Relaxed structures: Ge2SiC

In Ge2SiC, a fraction x of the Ge atoms was replaced by Sn. Every composition used one cell of 16 atoms with 8 of these sites, and the atoms and the lattice relaxed.

Ge2SiC (Pmn21), relaxed in r2SCAN (VASP):
{"group": "Pmn2_1", "cell": {"a": 3.105, "b": 8.01, "c": 4.862}, "sites": [["C", "2a", 0, 0.0838, 0.2446], ["Ge", "2a", 0, 0.3331, 0.1029], ["Ge", "2a", 0, 0.6538, 0.1887], ["Si", "2a", 0, 0.9245, 0.9638]]}

Sn3Ge5Si4C4 (Cm), relaxed in PBEsol (GPAW):
{"group": "Cm", "cell": {"a": 9.952, "b": 6.189, "c": 8.536, "beta": 90.1}, "sites": [["C", "2a", 0.1242, 0.5, 0.9281], ["C", "2a", 0.1264, 0, 0.9213], ["C", "4b", 0.3758, 0.2506, 0.0693], ["Ge", "2a", 0.0701, 0, 0.3372], ["Ge", "2a", 0.076, 0.5, 0.3348], ["Ge", "2a", 0.0801, 0, 0.677], ["Ge", "4b", 0.3319, 0.2855, 0.6665], ["Si", "2a", 0.4812, 0, 0.067], ["Si", "2a", 0.4839, 0.5, 0.0648], ["Si", "4b", 0.2317, 0.2515, 0.9305], ["Sn", "2a", 0.0526, 0.5, 0.6677], ["Sn", "4b", 0.3134, 0.2475, 0.3348]]}

SnGeSiC (Pmn21), relaxed in r2SCAN (VASP):
{"group": "Pmn2_1", "cell": {"a": 3.11, "b": 8.652, "c": 5.032}, "sites": [["C", "2a", 0, 0.0665, 0.2583], ["Ge", "2a", 0, 0.6677, 0.1456], ["Si", "2a", 0, 0.9345, 0.9672], ["Sn", "2a", 0, 0.3317, 0.1289]]}

Sn7GeSi4C4 (Cm), relaxed in PBEsol (GPAW):
{"group": "Cm", "cell": {"a": 10.487, "b": 6.265, "c": 8.896, "beta": 90.27}, "sites": [["C", "2a", 0.1279, 0.5, 0.9426], ["C", "2a", 0.129, 0, 0.9439], ["C", "4b", 0.379, 0.2509, 0.0584], ["Ge", "2a", 0.066, 0, 0.3311], ["Si", "2a", 0.4789, 0, 0.058], ["Si", "2a", 0.4821, 0.5, 0.0645], ["Si", "4b", 0.2289, 0.2497, 0.944], ["Sn", "2a", 0.0651, 0.5, 0.6837], ["Sn", "2a", 0.0755, 0.5, 0.3383], ["Sn", "2a", 0.0773, 0, 0.6761], ["Sn", "4b", 0.3161, 0.2437, 0.3169], ["Sn", "4b", 0.3251, 0.2577, 0.6615]]}

Sn2SiC (Pmn21), relaxed in r2SCAN (VASP):
{"group": "Pmn2_1", "cell": {"a": 3.148, "b": 9.085, "c": 5.311}, "sites": [["C", "2a", 0, 0.052, 0.2623], ["Si", "2a", 0, 0.944, 0.9609], ["Sn", "2a", 0, 0.3124, 0.1353], ["Sn", "2a", 0, 0.6614, 0.1415]]}

Sn2SiC (Pmn21), relaxed in PBEsol (GPAW):
{"group": "Pmn2_1", "cell": {"a": 3.138, "b": 9.014, "c": 5.301}, "sites": [["C", "2a", 0, 0.0527, 0.2616], ["Si", "2a", 0, 0.9429, 0.961], ["Sn", "2a", 0, 0.3104, 0.1351], ["Sn", "2a", 0, 0.6586, 0.1423]]}
